ScWN3 (Pm)

ScWN3 was modelled from YWN3 (Pm) by replacing Y by Sc.

We optimised the atoms and lattice with plane-wave PBEsol in our DFT code, keeping the symmetry. We then ran the hybrid HSE06 (our DFT code) on the result. For comparison we relaxed it with the machine-learned potential PET-MAD-S 1.6.

Computing times, on virtual CPUs of a shared AMD EPYC server
Method | k-points | One run
PBEsol (our DFT code) | 10×11×8 | 56 s on 1 CPU
LAK (VASP) | 10×11×8 | not given
HSE06 (our DFT code) | 10×10×8 | 93 s on 4 CPUs
RPA@r2SCAN (VASP) | n/a | not given
PET-MAD-S 1.6 | n/a | under 1 s on 1 CPU
One run is the wall time to compute the 5-atom cell from scratch, at fixed geometry with those k-points, plus any analysis of its bands, orbitals and charges, which differs between methods. The RPA's time for a cell covers about twenty starts of its program, on the primitive cell and several k-meshes, which count as one run.

Spin-orbit coupling is left out of the properties listed below, though the crystal holds W. For the thermal conductivity, force constants were fitted to randomly displaced supercells, with k-meshes of their own, for the phonons' Boltzmann equation with three-phonon, four-phonon and isotope scattering. The crystal is perfect, ordered and at its 0 K volume, and conduction and scattering by electrons are left out. With PBEsol, half of about 90 measured crystals came within a fifth and nine in ten within a factor of 1.7, not counting the softest and most anharmonic, for which no value is given. A learned potential lacks long-range dipole forces, and is typically 10 to 25% from DFT.

Property | Method and value
Band gap (eV) | PBEsol gives 0.50, HSE06 gives 1.41
Formation energy (eV/atom) | PBEsol gives −1.047, PET-MAD-S 1.6 gives −1.153
Volume per atom (Å³) | PBEsol gives 13.44, PET-MAD-S 1.6 gives 13.77
Mean lattice thermal conductivity at 300 K (W/(m K)) | PBEsol gives 16.7, PET-MAD-S 1.6 gives 15.1

In PBEsol the gap is direct; the valence edge is mainly N p; the conduction edge is mainly W d. With a new fit of force constants to other supercells, with denser k-meshes, and a denser mesh of phonons, PBEsol gives a mean lattice thermal conductivity at 300 K of 18.4 W/(m K).

At 0 K, PBEsol finds no imaginary vibration at the zone centre. The RPA's numerical error is about 5 meV per atom in a crystal with a clear gap and 15 in one without, or at times three times that, so it doesn't resolve smaller differences. In RPA@r2SCAN (VASP), at the PBEsol geometry and so with some strain energy, this crystal's formation energy from the elements is −0.917 eV/atom.

The crystal is monoclinic (Pm). Its primitive cell in extended XYZ format, in Å:
5
Lattice="3.9623 0 0.0055 0 3.4242 0 -1.9601 0 4.9489" pbc="T T T"
N 1.996 0 0.864
N 2.034 1.712 3.623
N 0.026 1.712 1.487
Sc 0.024 0 0.048
W 2.081 1.712 1.826